Relaxed structures from a DFT study of H on Ge's site in Ge (Fd-3m); H relaxed off the site, like an interstitial beside a vacancy

They can include metastable forms, forms that only their symmetry keeps from distorting, and reference structures, such as a clean host or a free molecule. Many lattices were held, and may come from another functional.

A supercell with the defect (63 Ge and 1 H atoms, charge -3), relaxed in r2SCAN:
64
Lattice="0 0 11.3609 0 -11.3609 0 11.3609 0 0" pbc="T T T"
Ge 3.486 -7.891 0.622
Ge 9.319 -2.059 0.621
Ge 6.381 -10.647 0.703
Ge 9.207 -7.781 0.691
Ge 0.713 -4.954 0.704
Ge 6.377 -4.951 0.695
Ge 3.491 -2.064 0.755
H 0.097 -10.031 1.322
Ge 1.899 -0.469 1.841
Ge 4.932 -9.23 2.12
Ge 2.152 -6.407 2.092
Ge 7.795 -6.368 2.118
Ge 4.95 -3.524 2.102
Ge 10.658 -3.504 2.121
Ge 7.834 -0.726 2.091
Ge 10.564 -9.138 2.211
Ge 3.485 -10.728 3.458
Ge 6.381 -7.818 3.531
Ge 3.543 -4.962 3.533
Ge 9.246 -4.954 3.53
Ge 0.795 -2.056 3.457
Ge 6.389 -2.118 3.533
Ge 9.206 -10.657 3.569
Ge 0.722 -7.78 3.569
Ge 2.152 -9.258 4.943
Ge 2.11 -3.528 4.943
Ge 4.955 -0.684 4.943
Ge 10.685 -0.724 4.943
Ge 7.793 -9.232 4.984
Ge 4.966 -6.389 4.96
Ge 10.659 -6.366 4.983
Ge 7.818 -3.538 4.959
Ge 6.375 -10.655 6.399
Ge 0.713 -10.646 6.396
Ge 3.543 -7.816 6.387
Ge 9.246 -7.819 6.396
Ge 6.393 -4.964 6.385
Ge 0.72 -4.949 6.4
Ge 3.547 -2.12 6.374
Ge 9.244 -2.116 6.387
Ge 4.948 -9.247 7.826
Ge 10.658 -9.229 7.845
Ge 2.109 -6.406 7.821
Ge 7.818 -6.39 7.811
Ge 4.967 -3.54 7.81
Ge 10.674 -3.521 7.827
Ge 2.14 -0.712 7.831
Ge 7.833 -0.683 7.82
Ge 6.389 -7.817 9.232
Ge 3.546 -4.975 9.229
Ge 9.244 -4.962 9.233
Ge 6.403 -2.12 9.229
Ge 9.319 -10.728 9.291
Ge 3.49 -10.594 9.287
Ge 0.794 -7.891 9.293
Ge 0.662 -2.063 9.287
Ge 7.833 -9.258 10.624
Ge 10.685 -6.406 10.625
Ge 2.139 -3.52 10.638
Ge 4.947 -0.712 10.637
Ge 4.954 -6.406 10.665
Ge 7.833 -3.529 10.666
Ge 1.898 -9.505 10.88
Ge 10.934 -0.47 10.879

A supercell with the defect (215 Ge and 1 H atoms, charge -3), relaxed in r2SCAN:
216
Lattice="0 0 17.0413 0 -17.0413 0 17.0413 0 0" pbc="T T T"
Ge 3.489 -13.583 0.625
Ge 15.002 -2.073 0.624
Ge 6.359 -16.334 0.707
Ge 12.096 -16.335 0.706
Ge 9.229 -13.499 0.705
Ge 14.901 -13.482 0.695
Ge 0.713 -10.676 0.706
Ge 6.387 -10.659 0.701
Ge 12.067 -10.648 0.707
Ge 3.547 -7.81 0.71
Ge 9.229 -7.81 0.709
Ge 14.919 -7.81 0.705
Ge 6.38 -4.96 0.719
Ge 12.077 -4.969 0.701
Ge 0.712 -4.941 0.709
Ge 9.23 -2.127 0.71
Ge 3.48 -2.063 0.774
H 0.126 -15.745 1.297
Ge 1.889 -0.471 1.865
Ge 4.925 -14.913 2.129
Ge 10.657 -14.92 2.121
Ge 2.156 -12.107 2.1
Ge 7.805 -12.076 2.128
Ge 13.487 -12.068 2.118
Ge 4.97 -9.234 2.128
Ge 10.648 -9.228 2.128
Ge 16.34 -9.237 2.122
Ge 2.126 -6.376 2.125
Ge 7.806 -6.386 2.126
Ge 13.496 -6.386 2.128
Ge 10.653 -3.55 2.128
Ge 4.942 -3.523 2.11
Ge 16.331 -3.508 2.129
Ge 7.795 -0.706 2.124
Ge 13.527 -0.738 2.099
Ge 16.268 -14.849 2.192
Ge 3.489 -16.417 3.459
Ge 9.229 -16.337 3.543
Ge 6.379 -13.51 3.532
Ge 12.076 -13.498 3.544
Ge 3.546 -10.667 3.534
Ge 9.23 -10.656 3.544
Ge 14.917 -10.656 3.544
Ge 0.715 -7.81 3.543
Ge 6.388 -7.809 3.548
Ge 12.076 -7.811 3.545
Ge 3.547 -4.956 3.549
Ge 9.229 -4.968 3.548
Ge 14.928 -4.96 3.532
Ge 0.794 -2.071 3.458
Ge 6.374 -2.127 3.547
Ge 12.087 -2.127 3.534
Ge 14.901 -16.346 3.559
Ge 0.723 -13.481 3.56
Ge 2.157 -14.941 4.934
Ge 16.361 -0.738 4.934
Ge 7.805 -14.914 4.965
Ge 13.487 -14.923 4.974
Ge 4.97 -12.08 4.962
Ge 10.652 -12.076 4.966
Ge 16.343 -12.067 4.975
Ge 2.134 -9.236 4.962
Ge 7.808 -9.232 4.967
Ge 13.496 -9.233 4.966
Ge 4.964 -6.384 4.965
Ge 10.652 -6.389 4.968
Ge 16.333 -6.386 4.966
Ge 13.499 -3.551 4.963
Ge 2.105 -3.529 4.951
Ge 7.803 -3.543 4.964
Ge 4.947 -0.686 4.951
Ge 10.656 -0.714 4.962
Ge 0.714 -16.336 6.365
Ge 6.387 -16.341 6.383
Ge 12.068 -16.335 6.394
Ge 3.546 -13.508 6.374
Ge 9.23 -13.498 6.386
Ge 14.918 -13.498 6.385
Ge 6.387 -10.657 6.384
Ge 12.075 -10.656 6.386
Ge 0.714 -10.647 6.395
Ge 3.55 -7.812 6.385
Ge 9.231 -7.812 6.388
Ge 14.917 -7.811 6.386
Ge 0.719 -4.968 6.383
Ge 6.387 -4.967 6.389
Ge 12.077 -4.968 6.385
Ge 3.55 -2.131 6.373
Ge 9.232 -2.13 6.385
Ge 14.927 -2.127 6.375
Ge 4.97 -14.914 7.808
Ge 10.648 -14.914 7.814
Ge 16.34 -14.92 7.805
Ge 2.134 -12.08 7.806
Ge 7.808 -12.074 7.809
Ge 13.496 -12.076 7.809
Ge 4.969 -9.233 7.809
Ge 10.652 -9.232 7.809
Ge 16.335 -9.227 7.815
Ge 2.129 -6.39 7.81
Ge 7.808 -6.388 7.81
Ge 13.494 -6.389 7.81
Ge 4.963 -3.543 7.809
Ge 10.652 -3.549 7.809
Ge 16.334 -3.55 7.808
Ge 2.129 -0.709 7.802
Ge 7.809 -0.709 7.81
Ge 13.5 -0.714 7.806
Ge 3.547 -16.332 9.232
Ge 9.229 -16.333 9.232
Ge 14.919 -16.336 9.232
Ge 0.715 -13.499 9.231
Ge 6.388 -13.494 9.232
Ge 12.075 -13.497 9.231
Ge 3.55 -10.656 9.23
Ge 9.231 -10.654 9.23
Ge 14.917 -10.656 9.231
Ge 0.712 -7.809 9.233
Ge 6.388 -7.81 9.231
Ge 12.074 -7.811 9.23
Ge 3.546 -4.966 9.233
Ge 9.23 -4.968 9.232
Ge 14.914 -4.968 9.232
Ge 0.711 -2.127 9.232
Ge 6.386 -2.127 9.232
Ge 12.076 -2.13 9.23
Ge 2.126 -14.917 10.666
Ge 7.806 -14.915 10.656
Ge 13.495 -14.914 10.656
Ge 4.964 -12.077 10.658
Ge 10.652 -12.074 10.653
Ge 16.332 -12.077 10.656
Ge 2.128 -9.231 10.652
Ge 7.808 -9.231 10.654
Ge 13.494 -9.232 10.653
Ge 4.966 -6.387 10.655
Ge 10.652 -6.388 10.654
Ge 16.336 -6.385 10.656
Ge 2.129 -3.544 10.661
Ge 7.806 -3.546 10.655
Ge 13.497 -3.543 10.658
Ge 4.964 -0.709 10.661
Ge 10.65 -0.709 10.652
Ge 16.338 -0.706 10.666
Ge 0.712 -16.333 12.101
Ge 6.38 -16.322 12.081
Ge 12.077 -16.341 12.074
Ge 3.547 -13.493 12.086
Ge 9.229 -13.494 12.073
Ge 14.928 -13.51 12.082
Ge 0.719 -10.658 12.074
Ge 6.387 -10.653 12.075
Ge 12.077 -10.657 12.073
Ge 3.546 -7.809 12.076
Ge 9.23 -7.81 12.074
Ge 14.914 -7.809 12.073
Ge 0.701 -4.96 12.082
Ge 6.383 -4.964 12.078
Ge 12.074 -4.967 12.075
Ge 3.534 -2.114 12.09
Ge 9.228 -2.127 12.075
Ge 14.914 -2.127 12.086
Ge 4.942 -14.932 13.519
Ge 10.653 -14.914 13.491
Ge 16.331 -14.913 13.534
Ge 2.105 -12.091 13.513
Ge 7.803 -12.077 13.499
Ge 13.499 -12.079 13.491
Ge 4.963 -9.233 13.499
Ge 10.652 -9.233 13.493
Ge 16.334 -9.233 13.491
Ge 2.129 -6.381 13.498
Ge 7.806 -6.387 13.496
Ge 13.497 -6.384 13.498
Ge 4.961 -3.542 13.5
Ge 10.652 -3.543 13.499
Ge 16.35 -3.524 13.519
Ge 2.126 -0.709 13.54
Ge 7.801 -0.708 13.498
Ge 13.509 -0.687 13.512
Ge 9.23 -16.332 14.915
Ge 6.374 -13.494 14.914
Ge 12.086 -13.508 14.915
Ge 3.55 -10.669 14.911
Ge 9.232 -10.657 14.912
Ge 14.927 -10.667 14.915
Ge 0.711 -7.81 14.915
Ge 6.386 -7.809 14.915
Ge 12.076 -7.812 14.911
Ge 3.534 -4.952 14.928
Ge 9.228 -4.966 14.915
Ge 14.913 -4.956 14.915
Ge 6.372 -2.115 14.927
Ge 12.087 -2.131 14.911
Ge 15.002 -16.419 14.97
Ge 3.48 -16.268 14.98
Ge 0.794 -13.584 14.97
Ge 0.645 -2.063 14.98
Ge 7.795 -14.918 16.335
Ge 13.527 -14.942 16.303
Ge 10.656 -12.08 16.328
Ge 16.361 -12.107 16.303
Ge 2.129 -9.24 16.333
Ge 7.809 -9.232 16.333
Ge 13.5 -9.236 16.328
Ge 4.964 -6.381 16.333
Ge 10.65 -6.39 16.333
Ge 16.338 -6.377 16.336
Ge 2.127 -3.502 16.334
Ge 7.801 -3.544 16.333
Ge 4.92 -0.709 16.333
Ge 10.66 -0.709 16.333
Ge 4.947 -12.091 16.356
Ge 13.509 -3.53 16.355
Ge 1.89 -15.176 16.571
Ge 16.595 -0.472 16.571

A supercell with the defect (63 Ge and 1 H atoms, charge -3), relaxed in HSE06 with r2SCAN's correction to the forces for the k-mesh:
64
Lattice="0 0 11.3504 0 -11.3504 0 11.3504 0 0" pbc="T T T"
Ge 3.479 -7.896 0.622
Ge 9.311 -2.064 0.622
Ge 6.375 -10.646 0.706
Ge 9.198 -7.781 0.695
Ge 0.713 -4.958 0.706
Ge 6.37 -4.954 0.697
Ge 3.488 -2.07 0.757
H 0.095 -10.028 1.326
Ge 1.887 -0.471 1.834
Ge 4.924 -9.228 2.123
Ge 2.148 -6.409 2.094
Ge 7.784 -6.368 2.121
Ge 4.943 -3.527 2.106
Ge 10.645 -3.508 2.123
Ge 7.824 -0.733 2.094
Ge 10.551 -9.135 2.218
Ge 3.479 -10.729 3.455
Ge 6.376 -7.822 3.531
Ge 3.54 -4.968 3.533
Ge 9.237 -4.958 3.531
Ge 0.795 -2.063 3.456
Ge 6.383 -2.125 3.534
Ge 9.197 -10.658 3.571
Ge 0.721 -7.78 3.572
Ge 2.148 -9.257 4.943
Ge 2.106 -3.532 4.943
Ge 4.947 -0.69 4.942
Ge 10.676 -0.731 4.944
Ge 7.784 -9.23 4.985
Ge 4.96 -6.392 4.959
Ge 10.646 -6.366 4.986
Ge 7.809 -3.543 4.961
Ge 6.369 -10.654 6.398
Ge 0.713 -10.645 6.395
Ge 3.54 -7.818 6.384
Ge 9.238 -7.821 6.394
Ge 0.72 -4.952 6.4
Ge 6.387 -4.971 6.381
Ge 3.544 -2.129 6.37
Ge 9.236 -2.122 6.384
Ge 4.942 -9.245 7.826
Ge 10.644 -9.229 7.844
Ge 2.106 -6.41 7.82
Ge 7.809 -6.392 7.81
Ge 4.961 -3.546 7.806
Ge 10.662 -3.524 7.827
Ge 2.137 -0.72 7.828
Ge 7.824 -0.69 7.819
Ge 6.384 -7.819 9.228
Ge 3.544 -4.981 9.223
Ge 9.235 -4.967 9.228
Ge 6.397 -2.129 9.223
Ge 9.311 -10.731 9.289
Ge 3.487 -10.594 9.282
Ge 0.795 -7.897 9.289
Ge 0.661 -2.069 9.283
Ge 7.825 -9.258 10.62
Ge 10.675 -6.408 10.62
Ge 2.138 -3.524 10.632
Ge 4.942 -0.719 10.631
Ge 4.948 -6.409 10.661
Ge 7.825 -3.533 10.661
Ge 1.888 -9.517 10.881
Ge 10.932 -0.47 10.882

A supercell with the defect (63 Ge and 1 H atoms, charge -3), relaxed in PBEsol with r2SCAN's correction to the forces for the k-mesh:
64
Lattice="0 0 11.4023 0 -11.4023 0 11.4023 0 0" pbc="T T T"
Ge 3.483 -7.949 0.621
Ge 9.374 -2.057 0.621
Ge 6.404 -10.693 0.709
Ge 9.243 -7.818 0.694
Ge 0.716 -4.979 0.709
Ge 6.397 -4.971 0.7
Ge 3.494 -2.069 0.764
H 0.124 -10.101 1.301
Ge 1.869 -0.444 1.804
Ge 4.945 -9.27 2.133
Ge 2.162 -6.439 2.1
Ge 7.821 -6.395 2.131
Ge 4.961 -3.535 2.117
Ge 10.695 -3.52 2.133
Ge 7.864 -0.737 2.1
Ge 10.613 -9.187 2.215
Ge 3.483 -10.781 3.453
Ge 6.404 -7.856 3.546
Ge 3.555 -4.989 3.549
Ge 9.282 -4.978 3.546
Ge 0.804 -2.057 3.453
Ge 6.414 -2.129 3.549
Ge 9.243 -10.708 3.584
Ge 0.731 -7.818 3.584
Ge 2.162 -9.303 4.963
Ge 7.821 -9.271 5.007
Ge 4.982 -6.419 4.983
Ge 10.696 -6.395 5.007
Ge 7.845 -3.556 4.983
Ge 2.113 -3.54 4.959
Ge 4.965 -0.688 4.959
Ge 10.728 -0.737 4.963
Ge 0.716 -10.693 6.423
Ge 6.397 -10.702 6.431
Ge 3.555 -7.853 6.414
Ge 9.282 -7.856 6.424
Ge 0.725 -4.971 6.431
Ge 6.416 -4.991 6.411
Ge 3.561 -2.136 6.398
Ge 9.278 -2.129 6.414
Ge 7.845 -6.419 7.846
Ge 4.984 -3.559 7.843
Ge 4.961 -9.285 7.867
Ge 10.695 -9.27 7.883
Ge 2.113 -6.443 7.862
Ge 10.711 -3.535 7.867
Ge 2.147 -0.722 7.865
Ge 7.868 -0.688 7.862
Ge 9.374 -10.781 9.345
Ge 3.494 -10.638 9.333
Ge 0.804 -7.949 9.345
Ge 6.414 -7.853 9.273
Ge 3.561 -5.004 9.267
Ge 9.278 -4.989 9.273
Ge 0.661 -2.069 9.333
Ge 6.43 -2.136 9.267
Ge 7.864 -9.303 10.666
Ge 4.965 -6.443 10.714
Ge 10.728 -6.439 10.666
Ge 2.147 -3.537 10.681
Ge 7.868 -3.54 10.714
Ge 4.963 -0.722 10.681
Ge 1.869 -9.598 10.959
Ge 11.023 -0.444 10.959
